Trigonal Na5Ge2 from first principles

Na5Ge2 was built from Na5Sn2 (R-3m) by replacing Sn by Ge.

How was it computed?
The geometry is from r2SCAN (500 eV cutoff) under symmetry constraints. Values from the hybrid HSE06, PBEsol and the machine-learned potential SevenNet-0 follow a separate relaxation.

Computing times, on virtual CPUs of a shared AMD EPYC server
Method | k-points | One run
r2SCAN | 8×8×8 | 43 s on 1 CPU
PBEsol | 8×8×8 | 34 s on 1 CPU
HSE06 | 7×7×7 | 59 s on 8 CPUs
SevenNet-0 | n/a | under 1 s on 1 CPU
One run is the wall time to compute the 7-atom cell from scratch, at fixed geometry with those k-points, plus any analysis of its bands, orbitals and charges, which differs between methods.

HSE06 tends to make a metal's bands too wide and its moments too large, so a GGA is often nearer to measurement. The density of states is a broadened average over interpolated bands, and can be 20% or more from the value at the Fermi level itself.

Where are the atoms?
The crystal is trigonal, R-3m (No. 166, hexagonal axes), with a = 5.186 Å, c = 20.943 Å. Its sites are Na 3a (0, 0, 0), 6c (0, 0, 0.1462), 6c (0, 0, 0.2897); Ge 6c (0, 0, 0.4377).

What does the calculation predict?
Property | Method and value
Formation energy (eV/atom) | r2SCAN gives −0.094, HSE06 gives −0.039, PBEsol gives −0.052, SevenNet-0 gives −0.088
Volume per atom (Å³) | r2SCAN gives 23.23, HSE06 gives 23.79, PBEsol gives 23.50, SevenNet-0 gives 25.18
Bulk modulus (GPa) | HSE06 gives 21, PBEsol gives 20, SevenNet-0 gives 16
Density of states at E_F (states/eV per atom) | r2SCAN gives 0.26, HSE06 gives 0.23, PBEsol gives 0.27
Shear modulus (GPa) | HSE06 gives 10, PBEsol gives 10, SevenNet-0 gives 5
Debye temperature from elasticity (K) | HSE06 gives 230, PBEsol gives 227, SevenNet-0 gives 160
Highest phonon at Γ (cm⁻¹) | HSE06 gives 201, PBEsol gives 199, SevenNet-0 gives 178

It has no band gap in r2SCAN, and the states at the Fermi level are mainly Ge p. It has none in HSE06 either.

What is known of its stability?
At 0 K, PBEsol finds an imaginary vibration in a supercell of 56 atoms, which may only come from too few k-points, though HSE06 finds no imaginary vibration at the zone centre.